Relaxed structures: IrAl3

The amount of Pd in IrAl3 was varied, by putting it in place of one Ir atom in cells of 72, 32 and 16 atoms. In each cell the atoms and the lattice relaxed.

Pd substituting for Ir in IrAl3 (P63/mmc), 5.56% Pd, relaxed in r2SCAN (our DFT code):
{"group": "R3m", "cell": {"a": 12.819, "c": 23.236}, "sites": [["Al", "3a", 0, 0, 0.0818], ["Al", "3a", 0, 0, 0.1957], ["Al", "3a", 0, 0, 0.4155], ["Al", "3a", 0, 0, 0.529], ["Al", "3a", 0, 0, 0.7487], ["Al", "3a", 0, 0, 0.8624], ["Al", "9b", 0.1107, 0.2214, 0.6385], ["Al", "9b", 0.111, 0.5555, 0.6391], ["Al", "9b", 0.111, 0.222, 0.1373], ["Al", "9b", 0.111, 0.2221, 0.8062], ["Al", "9b", 0.1111, 0.2222, 0.4732], ["Al", "9b", 0.1111, 0.2222, 0.3057], ["Al", "9b", 0.2205, 0.4411, 0.6964], ["Al", "9b", 0.2206, 0.4413, 0.5814], ["Al", "9b", 0.2216, 0.1108, 0.6955], ["Al", "9b", 0.222, 0.444, 0.0292], ["Al", "9b", 0.2222, 0.4444, 0.2487], ["Al", "9b", 0.2222, 0.4444, 0.9157], ["Al", "18c", 0, 0.3348, 0.0822], ["Al", "18c", 0.0004, 0.3322, 0.1955], ["Ir", "3a", 0, 0, 0.3056], ["Ir", "3a", 0, 0, 0.6388], ["Ir", "9b", 0.222, 0.4439, 0.8061], ["Ir", "9b", 0.2221, 0.4442, 0.4717], ["Ir", "9b", 0.2221, 0.4442, 0.1389], ["Ir", "18c", 0.0007, 0.3338, 0.3055], ["Pd", "3a", 0, 0, 0.9722]]}

Pd substituting for Ir in IrAl3 (P63/mmc), 5.56% Pd, relaxed in PBEsol (our DFT code):
{"group": "R3m", "cell": {"a": 12.812, "c": 23.201}, "sites": [["Al", "3a", 0, 0, 0.0815], ["Al", "3a", 0, 0, 0.1959], ["Al", "3a", 0, 0, 0.4153], ["Al", "3a", 0, 0, 0.5293], ["Al", "3a", 0, 0, 0.7485], ["Al", "3a", 0, 0, 0.8626], ["Al", "9b", 0.1106, 0.2212, 0.6385], ["Al", "9b", 0.1109, 0.5555, 0.9727], ["Al", "9b", 0.111, 0.222, 0.1376], ["Al", "9b", 0.111, 0.5555, 0.4722], ["Al", "9b", 0.1111, 0.2222, 0.4732], ["Al", "9b", 0.1111, 0.2222, 0.9726], ["Al", "9b", 0.2201, 0.4402, 0.6966], ["Al", "9b", 0.2203, 0.4407, 0.5813], ["Al", "9b", 0.2215, 0.1108, 0.6957], ["Al", "9b", 0.2219, 0.111, 0.2489], ["Al", "9b", 0.2221, 0.4443, 0.2484], ["Al", "9b", 0.2222, 0.4444, 0.0294], ["Al", "18c", 0.0003, 0.3321, 0.1957], ["Al", "18c", 0.0006, 0.3353, 0.082], ["Ir", "3a", 0, 0, 0.3056], ["Ir", "3a", 0, 0, 0.6388], ["Ir", "9b", 0.222, 0.444, 0.1389], ["Ir", "9b", 0.2221, 0.1111, 0.8052], ["Ir", "9b", 0.2221, 0.4443, 0.806], ["Ir", "18c", 0.0002, 0.3337, 0.3055], ["Pd", "3a", 0, 0, 0.972]]}

Pd substituting for Ir in IrAl3 (P63/mmc), 5.56% Pd, relaxed in HSE06 (our DFT code):
{"group": "R3m", "cell": {"a": 12.797, "c": 23.181}, "sites": [["Al", "3a", 0, 0, 0.0817], ["Al", "3a", 0, 0, 0.1957], ["Al", "3a", 0, 0, 0.4153], ["Al", "3a", 0, 0, 0.5292], ["Al", "3a", 0, 0, 0.7486], ["Al", "3a", 0, 0, 0.8627], ["Al", "9b", 0.1106, 0.2212, 0.6387], ["Al", "9b", 0.1109, 0.5554, 0.6389], ["Al", "9b", 0.111, 0.2221, 0.1371], ["Al", "9b", 0.1111, 0.2221, 0.8063], ["Al", "9b", 0.1111, 0.2221, 0.4732], ["Al", "9b", 0.1111, 0.2222, 0.3058], ["Al", "9b", 0.2203, 0.4406, 0.6965], ["Al", "9b", 0.2203, 0.4406, 0.5812], ["Al", "9b", 0.2215, 0.1108, 0.6957], ["Al", "9b", 0.2219, 0.4438, 0.0293], ["Al", "9b", 0.2221, 0.111, 0.2489], ["Al", "9b", 0.2222, 0.4444, 0.2485], ["Al", "18c", 0.0004, 0.3319, 0.1956], ["Al", "18c", 0.0017, 0.3334, 0.4154], ["Ir", "3a", 0, 0, 0.3056], ["Ir", "3a", 0, 0, 0.6388], ["Ir", "9b", 0.222, 0.4441, 0.806], ["Ir", "9b", 0.222, 0.4441, 0.4717], ["Ir", "9b", 0.2222, 0.4444, 0.1389], ["Ir", "18c", 0.0008, 0.3339, 0.3055], ["Pd", "3a", 0, 0, 0.9723]]}

Pd substituting for Ir in IrAl3 (P63/mmc), 5.56% Pd, relaxed in HISS (our DFT code):
{"group": "R3m", "cell": {"a": 12.753, "c": 23.093}, "sites": [["Al", "3a", 0, 0, 0.0819], ["Al", "3a", 0, 0, 0.1957], ["Al", "3a", 0, 0, 0.4155], ["Al", "3a", 0, 0, 0.529], ["Al", "3a", 0, 0, 0.7487], ["Al", "3a", 0, 0, 0.8625], ["Al", "9b", 0.1106, 0.2212, 0.6388], ["Al", "9b", 0.1108, 0.5554, 0.6388], ["Al", "9b", 0.1111, 0.2221, 0.4732], ["Al", "9b", 0.1111, 0.2221, 0.8063], ["Al", "9b", 0.1111, 0.2221, 0.1372], ["Al", "9b", 0.1111, 0.2222, 0.3058], ["Al", "9b", 0.2203, 0.4405, 0.5813], ["Al", "9b", 0.2203, 0.4406, 0.6964], ["Al", "9b", 0.2216, 0.1108, 0.6955], ["Al", "9b", 0.2219, 0.4439, 0.0292], ["Al", "9b", 0.2221, 0.1111, 0.249], ["Al", "9b", 0.2222, 0.4444, 0.2487], ["Al", "18c", 0.0004, 0.332, 0.1955], ["Al", "18c", 0.0016, 0.3334, 0.4156], ["Ir", "3a", 0, 0, 0.3056], ["Ir", "3a", 0, 0, 0.6387], ["Ir", "9b", 0.222, 0.444, 0.4717], ["Ir", "9b", 0.2221, 0.4441, 0.806], ["Ir", "9b", 0.2222, 0.1111, 0.4723], ["Ir", "18c", 0.0008, 0.3339, 0.3055], ["Pd", "3a", 0, 0, 0.9723]]}

Pd substituting for Ir in IrAl3 (P63/mmc), 12.5% Pd, relaxed in r2SCAN (our DFT code):
{"group": "P-6m2", "cell": {"a": 8.554, "c": 7.744}, "sites": [["Al", "1c", "1/3", "2/3", 0], ["Al", "1d", "1/3", "2/3", 0.5], ["Al", "2g", 0, 0, 0.3298], ["Al", "2i", "2/3", "1/3", 0.1702], ["Al", "3j", 0.3335, 0.1667, 0], ["Al", "3k", 0.333, 0.1665, 0.5], ["Al", "6n", 0.0044, 0.5022, 0.3281], ["Al", "6n", 0.1664, 0.3328, 0.1694], ["Ir", "1a", 0, 0, 0], ["Ir", "3j", 0.0001, 0.5, 0], ["Ir", "3k", 0.1669, 0.3339, 0.5], ["Pd", "1f", "2/3", "1/3", 0.5]]}

Pd substituting for Ir in IrAl3 (P63/mmc), 12.5% Pd, relaxed in PBEsol (our DFT code):
{"group": "P-6m2", "cell": {"a": 8.548, "c": 7.734}, "sites": [["Al", "1e", "2/3", "1/3", 0], ["Al", "1f", "2/3", "1/3", 0.5], ["Al", "2g", 0, 0, 0.3287], ["Al", "2h", "1/3", "2/3", 0.1709], ["Al", "3j", 0.1668, 0.3335, 0], ["Al", "3k", 0.1666, 0.3333, 0.5], ["Al", "6n", 0.0009, 0.5004, 0.3298], ["Al", "6n", 0.3383, 0.1692, 0.1726], ["Ir", "1d", "1/3", "2/3", 0.5], ["Ir", "3j", 0.5003, 0.0005, 0], ["Ir", "3k", 0.3331, 0.1665, 0.5], ["Pd", "1a", 0, 0, 0]]}

Pd substituting for Ir in IrAl3 (P63/mmc), 12.5% Pd, relaxed in HSE06 (our DFT code):
{"group": "P-6m2", "cell": {"a": 8.541, "c": 7.726}, "sites": [["Al", "1a", 0, 0, 0], ["Al", "1b", 0, 0, 0.5], ["Al", "2h", "1/3", "2/3", 0.1707], ["Al", "2i", "2/3", "1/3", 0.3294], ["Al", "3j", 0.0001, 0.5001, 0], ["Al", "3k", 0.5002, 0.0004, 0.5], ["Al", "6n", 0.1641, 0.3282, 0.3276], ["Al", "6n", 0.3341, 0.1671, 0.1697], ["Ir", "1e", "2/3", "1/3", 0], ["Ir", "3j", 0.1667, 0.3334, 0], ["Ir", "3k", 0.3328, 0.1664, 0.5], ["Pd", "1d", "1/3", "2/3", 0.5]]}

Pd substituting for Ir in IrAl3 (P63/mmc), 12.5% Pd, relaxed in HISS (our DFT code):
{"group": "P-6m2", "cell": {"a": 8.512, "c": 7.697}, "sites": [["Al", "1c", "1/3", "2/3", 0], ["Al", "1d", "1/3", "2/3", 0.5], ["Al", "2g", 0, 0, 0.3296], ["Al", "2i", "2/3", "1/3", 0.1702], ["Al", "3j", 0.3335, 0.1667, 0], ["Al", "3k", 0.3329, 0.1664, 0.5], ["Al", "6n", 0.0053, 0.5027, 0.3278], ["Al", "6n", 0.1663, 0.3325, 0.1694], ["Ir", "1a", 0, 0, 0], ["Ir", "3j", 0, 0.5, 0], ["Ir", "3k", 0.1669, 0.3338, 0.5], ["Pd", "1f", "2/3", "1/3", 0.5]]}

Pd substituting for Ir in IrAl3 (P63/mmc), 25% Pd, relaxed in r2SCAN (our DFT code):
16
Lattice="4.2887 0 0 -2.1443 3.7141 0 0 0 15.4471" pbc="T T T"
Al 2.144 1.238 0.58
Al 0 0 1.931
Pd 0 2.476 1.931
Al 2.144 1.238 3.282
Al 0 2.476 4.481
Al 0 0 5.679
Ir 2.144 1.238 5.808
Al 0 2.476 7.097
Al 2.144 1.238 8.339
Al 0 0 9.654
Ir 0 2.476 9.654
Al 2.144 1.238 10.969
Al 0 2.476 12.212
Ir 2.144 1.238 13.501
Al 0 0 13.629
Al 0 2.476 14.828

Pd substituting for Ir in IrAl3 (P63/mmc), 25% Pd, relaxed in PBEsol (our DFT code):
16
Lattice="4.2881 0 0 -2.1441 3.7136 0 0 0 15.4257" pbc="T T T"
Al 2.144 1.238 0.58
Al 0 0 1.928
Pd 0 2.476 1.928
Al 2.144 1.238 3.276
Al 0 2.476 4.473
Al 0 0 5.7
Ir 2.144 1.238 5.793
Al 0 2.476 7.097
Al 2.144 1.238 8.323
Al 0 0 9.641
Ir 0 2.476 9.641
Al 2.144 1.238 10.959
Al 0 2.476 12.185
Ir 2.144 1.238 13.489
Al 0 0 13.582
Al 0 2.476 14.809

Pd substituting for Ir in IrAl3 (P63/mmc), 25% Pd, relaxed in rSCAN (GPAW):
16
Lattice="4.2882 0 0 -2.1441 3.7137 0 0 0 15.4504" pbc="T T T"
Al 2.144 1.238 0.58
Al 0 0 1.931
Pd 0 2.476 1.931
Al 2.144 1.238 3.282
Al 0 2.476 4.485
Al 0 0 5.701
Ir 2.144 1.238 5.806
Al 0 2.476 7.104
Al 2.144 1.238 8.34
Al 0 0 9.657
Ir 0 2.476 9.657
Al 2.144 1.238 10.973
Al 0 2.476 12.209
Ir 2.144 1.238 13.507
Al 0 0 13.612
Al 0 2.476 14.828

Pd substituting for Ir in IrAl3 (P63/mmc), 25% Pd, relaxed in HSE06 (our DFT code):
16
Lattice="4.2827 0 0 -2.1413 3.7089 0 0 0 15.4243" pbc="T T T"
Al 2.141 1.236 0.573
Al 0 0 1.928
Pd 0 2.473 1.928
Al 2.141 1.236 3.283
Al 0 2.473 4.479
Al 0 0 5.7
Ir 2.141 1.236 5.798
Al 0 2.473 7.096
Al 2.141 1.236 8.325
Al 0 0 9.64
Ir 0 2.473 9.64
Al 2.141 1.236 10.956
Al 0 2.473 12.184
Ir 2.141 1.236 13.482
Al 0 0 13.581
Al 0 2.473 14.801

Pd substituting for Ir in IrAl3 (P63/mmc), 25% Pd, relaxed in HISS (our DFT code):
16
Lattice="4.267 0 0 -2.1335 3.6953 0 0 0 15.3803" pbc="T T T"
Al 2.134 1.232 0.569
Al 0 0 1.923
Pd 0 2.464 1.923
Al 2.134 1.232 3.276
Al 0 2.464 4.473
Al 0 0 5.684
Ir 2.134 1.232 5.783
Al 0 2.464 7.075
Al 2.134 1.232 8.304
Al 0 0 9.613
Ir 0 2.464 9.613
Al 2.134 1.232 10.922
Al 0 2.464 12.15
Ir 2.134 1.232 13.443
Al 0 0 13.541
Al 0 2.464 14.752
